Relaxed structures: Sn3Ge3N8

Biaxial strain was applied to Sn3Ge3N8 in the (0001) plane. Positive strain is tensile. Indices refer to the conventional cell of the ordered crystal (R3). On the cubic axes of the simpler crystal in which Ge and Sn aren't told apart, (0001) is of the type {111}. The atoms and the rest of the lattice relaxed, so that the only stress is the imposed one.

Sn3Ge3N8 (R3), -0.8% biaxial strain in the (0001) plane, relaxed in PBE (VASP):
{"group": "R3", "cell": {"a": 10.102, "c": 6.337}, "sites": [["Ge", "9b", 0.1669, 0.7086, 0.5771], ["N", "3a", 0, 0, 0.4756], ["N", "3a", 0, 0, 0.9581], ["N", "9b", 0.1421, 0.7999, 0.8276], ["N", "9b", 0.1573, 0.3448, 0.3653], ["Sn", "9b", 0.1724, 0.4506, 0.0855]]}

Sn3Ge3N8 (R3), +0.8% biaxial strain in the (0001) plane, relaxed in PBE (VASP):
{"group": "R3", "cell": {"a": 10.265, "c": 6.287}, "sites": [["Ge", "9b", 0.1656, 0.7064, 0.5788], ["N", "3a", 0, 0, 0.4621], ["N", "3a", 0, 0, 0.9514], ["N", "9b", 0.1409, 0.7966, 0.8313], ["N", "9b", 0.1573, 0.3494, 0.3669], ["Sn", "9b", 0.1699, 0.4532, 0.0851]]}

Sn3Ge3N8 (R3), +1.6% biaxial strain in the (0001) plane, relaxed in PBE (VASP):
{"group": "R3", "cell": {"a": 10.346, "c": 6.262}, "sites": [["Ge", "9b", 0.165, 0.7055, 0.5795], ["N", "3a", 0, 0, 0.456], ["N", "3a", 0, 0, 0.9482], ["N", "9b", 0.1404, 0.7951, 0.8331], ["N", "9b", 0.1571, 0.3514, 0.3677], ["Sn", "9b", 0.1689, 0.4544, 0.0849]]}

Sn3Ge3N8 (R3), +1.6% biaxial strain in the (0001) plane, other dimensions held, relaxed in PBE (VASP):
{"group": "R3", "cell": {"a": 10.346, "c": 6.311}, "sites": [["Ge", "9b", 0.1653, 0.7061, 0.5793], ["N", "3a", 0, 0, 0.4539], ["N", "3a", 0, 0, 0.9464], ["N", "9b", 0.1396, 0.7937, 0.8335], ["N", "9b", 0.1561, 0.3518, 0.3685], ["Sn", "9b", 0.1693, 0.4537, 0.0853]]}
